Relaxed structures: RbNa2BO3

In RbNa2BO3, one B atom in 4 was replaced by Si or Ge. All runs used one cell of 28 atoms, in which the atoms and the lattice relaxed.

RbNa2BO3 (Pmmn), relaxed in r2SCAN (VASP):
{"group": "Pmmn", "origin": 2, "cell": {"a": 5.67, "b": 6.074, "c": 5.521}, "sites": [["B", "2b", 0.25, 0.75, 0.7864], ["Na", "4e", 0.25, 0.519, 0.3657], ["O", "2b", 0.25, 0.75, 0.0363], ["O", "4f", 0.0395, 0.75, 0.6541], ["Rb", "2a", 0.25, 0.25, 0.8886]]}

Si substituting for B in RbNa2BO3 (Pmmn), 1 in 4, spin-polarized, relaxed in r2SCAN (VASP):
28
Lattice="-5.7116 -0.0247 -5.5891 5.7116 -0.0247 -5.5891 0 -6.2621 -5.6163" pbc="T T T"
Na -0.005 -4.63 -13.242
B -2.858 -6.247 -12.382
Si 2.854 -6.037 -12.439
O 0.013 -3.212 -11.394
O -2.858 -6.199 -10.996
Rb 0.048 -0.077 -10.513
B 0.011 -3.185 -10.011
Na -2.858 -4.711 -9.292
O 1.203 -3.198 -9.274
O 4.504 -3.198 -9.274
O -4.531 -3.137 -9.285
O -1.185 -3.137 -9.285
Na 2.854 -4.86 -9.163
Na -2.858 -1.536 -9.056
Na 2.854 -1.52 -9.145
Na 0 -4.605 -7.653
O 1.525 -0.186 -7.675
Na -0.061 -1.786 -7.647
O -1.662 -0.039 -7.486
Rb 2.854 -3.095 -6.249
Rb -2.858 -2.818 -6.109
O -0.018 -3.187 -5.805
O 2.854 -0.191 -5.264
Rb -0.053 -0.053 -4.924
B -0.015 -3.16 -4.422
Na 0.057 -1.761 -2.058
O -1.53 -0.161 -2.086
O 1.658 -0.014 -1.897

Si substituting for B in RbNa2BO3 (Pmmn), 1 in 4, spin-polarized, relaxed in PBE (VASP):
28
Lattice="-5.7914 -0.0141 -5.7058 5.7914 -0.0141 -5.7058 0 -6.3659 -5.7212" pbc="T T T"
Na -0.007 -4.689 -13.507
Si 2.894 -6.135 -12.68
B -2.898 -6.344 -12.615
O 0.011 -3.237 -11.619
O -2.898 -6.3 -11.217
Rb 0.062 -0.058 -10.773
B 0.01 -3.221 -10.225
Na -2.898 -4.774 -9.455
O -4.6 -3.176 -9.493
O -1.195 -3.176 -9.493
O 1.211 -3.242 -9.483
O 4.576 -3.242 -9.483
Na 2.894 -4.926 -9.343
Na -2.898 -1.531 -9.253
Na 2.894 -1.525 -9.318
Na 0.003 -4.675 -7.801
Na -0.069 -1.805 -7.809
O 1.549 -0.176 -7.816
O -1.693 -0.025 -7.62
Rb 2.894 -3.143 -6.332
Rb -2.898 -2.885 -6.211
O -0.016 -3.222 -5.913
O 2.894 -0.168 -5.379
Rb -0.067 -0.044 -5.067
B -0.015 -3.207 -4.52
Na 0.065 -1.791 -2.103
O -1.553 -0.162 -2.11
O 1.689 -0.011 -1.915

Ge substituting for B in RbNa2BO3 (Pmmn), 1 in 4, spin-polarized, relaxed in r2SCAN (VASP):
28
Lattice="-5.7374 -0.0164 -5.6368 5.7374 -0.0164 -5.6368 0 -6.2511 -5.6548" pbc="T T T"
Na -0.059 -4.607 -13.339
Ge 2.853 -5.898 -12.511
B -2.884 -6.22 -12.45
O 0.007 -3.189 -11.466
O -2.884 -6.179 -11.065
Rb 0.048 -0.059 -10.586
B 0.001 -3.168 -10.08
Na -2.884 -4.697 -9.382
O -4.571 -3.124 -9.355
O -1.197 -3.124 -9.355
O 1.194 -3.183 -9.341
O 4.512 -3.183 -9.341
Na 2.853 -4.849 -9.181
Na 2.853 -1.483 -9.17
Na -2.884 -1.538 -9.063
O 1.448 -0.147 -7.818
Na 0.028 -4.591 -7.702
Na -0.095 -1.775 -7.697
O -1.69 -0.028 -7.514
Rb 2.853 -3.024 -6.249
Rb -2.884 -2.758 -6.081
O -0.038 -3.173 -5.829
O 2.853 -0.226 -5.203
Rb -0.078 -0.043 -4.949
B -0.032 -3.151 -4.443
O -1.479 -0.13 -2.182
Na 0.065 -1.759 -2.06
O 1.659 -0.012 -1.877

Ge substituting for B in RbNa2BO3 (Pmmn), 1 in 4, spin-polarized, relaxed in PBE (VASP):
28
Lattice="-5.8181 -0.0046 -5.7552 5.8181 -0.0046 -5.7552 0 -6.3565 -5.7603" pbc="T T T"
Na -0.066 -4.661 -13.61
Ge 2.894 -5.992 -12.757
B -2.925 -6.32 -12.685
O 0.003 -3.21 -11.689
O -2.925 -6.29 -11.288
Rb 0.064 -0.035 -10.839
B -0.001 -3.203 -10.292
Na -2.925 -4.766 -9.566
O -4.641 -3.161 -9.56
O -1.208 -3.161 -9.56
O 1.201 -3.232 -9.549
O 4.586 -3.232 -9.549
Na 2.894 -4.919 -9.366
Na 2.894 -1.495 -9.351
Na -2.925 -1.535 -9.261
O 1.47 -0.132 -7.971
Na 0.035 -4.657 -7.855
Na -0.102 -1.789 -7.857
O -1.721 -0.013 -7.65
Rb 2.894 -3.061 -6.332
Rb -2.925 -2.822 -6.183
O -0.034 -3.206 -5.934
O 2.894 -0.211 -5.322
Rb -0.095 -0.031 -5.084
B -0.03 -3.199 -4.537
O -1.501 -0.127 -2.216
Na 0.071 -1.784 -2.102
O 1.69 -0.009 -1.895
